Relaxed structures: Pb2TiSnO6

Shear strain was applied to Pb2TiSnO6 between [010] and [001]. The strain is the decrease of the right angle between them, in hundredths of a radian. Indices refer to the conventional cell of the ordered crystal (Pmm2). On the tetragonal axes of the simpler crystal in which Ti and Sn aren't told apart, [001] is of the type <001> and [010] is of the type <100>. Only the atoms relaxed in the strained cells.

Pb2TiSnO6 (Pmm2), +1.8% shear strain between [010] and [001], relaxed in PBEsol (VASP):
{"group": "Pm", "cell": {"a": 4.146, "b": 3.998, "c": 7.936, "beta": 91.03}, "sites": [["O", "1a", 0.4991, 0, 0.996], ["O", "1a", 0.5071, 0, 0.4919], ["O", "1b", 0.4974, 0.5, 0.2397], ["O", "1b", 0.5071, 0.5, 0.7579], ["O", "1b", 0.964, 0.5, 0.4865], ["O", "1b", 0.9941, 0.5, 0.9957], ["Pb", "1a", 0.8849, 0, 0.7718], ["Pb", "1a", 0.8931, 0, 0.2566], ["Sn", "1b", 0.449, 0.5, 0.5013], ["Ti", "1b", 0.4236, 0.5, 0.0027]]}

Pb2TiSnO6 (Pmm2), +3.6% shear strain between [010] and [001], relaxed in PBEsol (VASP):
{"group": "Pm", "cell": {"a": 4.146, "b": 3.998, "c": 7.937, "beta": 92.06}, "sites": [["O", "1a", 0.498, 0, 0.9946], ["O", "1a", 0.5058, 0, 0.4882], ["O", "1b", 0.4962, 0.5, 0.2392], ["O", "1b", 0.5059, 0.5, 0.7575], ["O", "1b", 0.9648, 0.5, 0.4847], ["O", "1b", 0.9936, 0.5, 0.9945], ["Pb", "1a", 0.8859, 0, 0.7764], ["Pb", "1a", 0.8947, 0, 0.2606], ["Sn", "1b", 0.4507, 0.5, 0.5013], ["Ti", "1b", 0.424, 0.5, 0.003]]}

Pb2TiSnO6 (Pmm2), +5.4% shear strain between [010] and [001], relaxed in PBEsol (VASP):
{"group": "Pm", "cell": {"a": 4.147, "b": 3.998, "c": 7.938, "beta": 93.09}, "sites": [["O", "1a", 0.4971, 0, 0.9937], ["O", "1a", 0.5048, 0, 0.4854], ["O", "1b", 0.4961, 0.5, 0.2388], ["O", "1b", 0.5044, 0.5, 0.7572], ["O", "1b", 0.9656, 0.5, 0.4846], ["O", "1b", 0.9935, 0.5, 0.9938], ["Pb", "1a", 0.8865, 0, 0.7793], ["Pb", "1a", 0.895, 0, 0.2632], ["Sn", "1b", 0.4523, 0.5, 0.5012], ["Ti", "1b", 0.4244, 0.5, 0.0028]]}
